Orthorhombic Fe3CoNi2B6 from first principles

The starting structure is that of NiB (Cmcm), with 1/2 of the Ni replaced by Fe and 1/6 of the Ni replaced by Co in one ordered arrangement.

How was it computed?
VASP relaxed the cell in PBE, with PBE PAW potentials (B, Fe, Co, Ni), a 520 eV cutoff, Gaussian smearing of 0.1 eV. A copy was also relaxed with the machine-learned potential MACE-MPA-0.

Computing times, on virtual CPUs of a shared server
Method | k-points | One run
PBE (VASP) | 4×12×12 | 4 min on 16 CPUs
MACE-MPA-0 | n/a | under 1 s on 1 CPU
One run is the wall time to compute the 12-atom cell from scratch, at fixed geometry with those k-points, plus any analysis of its bands, orbitals and charges, which differs between methods.

The density of states is a broadened average over interpolated bands, and can be 20% or more from the value at the Fermi level itself. The spins were started parallel, and another order may lie lower.

Where are the atoms?
The crystal is orthorhombic (Amm2). Its primitive cell in extended XYZ format, in Å:
12
Lattice="9.0256 0 0 0 1.4452 3.6539 0 -1.4452 3.6539" pbc="T T T"
B 4.513 0 4.193
B 5.987 0 3.133
B 1.51 0 4.17
B 3.038 0 3.133
B 7.516 0 4.17
B 0 0 3.135
Fe 6.045 0 1.03
Fe 2.981 0 1.03
Fe 0 0 1.027
Co 4.513 0 6.302
Ni 1.5 0 6.262
Ni 7.525 0 6.262

What is known of its stability?
At 0 K, MACE-MPA-0 finds no imaginary vibration in a supercell of 48 atoms.

What does the calculation predict?
Property | PBE | MACE-MPA-0
Formation energy (eV/atom) | −0.344 | −0.294
Spin moment per atom (μB) | 0.21 | n/a
Volume per atom (Å³) | 7.94 | 7.82
Bulk modulus (GPa) | n/a | 244
Density of states within 0.4 eV of E_F (states/eV per atom) | 0.49 | n/a

It has no band gap in PBE.